Relaxed structures: Al2AsBi

In Al2AsBi, a fraction x of the As atoms was replaced by P. Every composition used one cell of 16 atoms with 4 of these sites, and the atoms and the lattice relaxed.

Al4AsPBi2 (Pm), relaxed in PBE (VASP):
{"group": "Pm", "cell": {"a": 7.354, "b": 4.245, "c": 7.403, "beta": 109.34}, "sites": [["Al", "1a", 0.5073, 0, 0.5229], ["Al", "1a", 0.9985, 0, 0.9752], ["Al", "1b", 0.0109, 0.5, 0.5315], ["Al", "1b", 0.485, 0.5, 0.976], ["As", "1a", 0.6254, 0, 0.8767], ["Bi", "1a", 0.1227, 0, 0.3712], ["Bi", "1b", 0.6247, 0.5, 0.3706], ["P", "1b", 0.1255, 0.5, 0.876]]}

Al2PBi (R3m), relaxed in PBE (VASP):
{"group": "R3m", "cell": {"a": 4.198, "c": 20.781}, "sites": [["Al", "3a", 0, 0, 0.5106], ["Al", "3a", 0, 0, 0.9906], ["Bi", "3a", 0, 0, 0.1233], ["P", "3a", 0, 0, 0.6255]]}
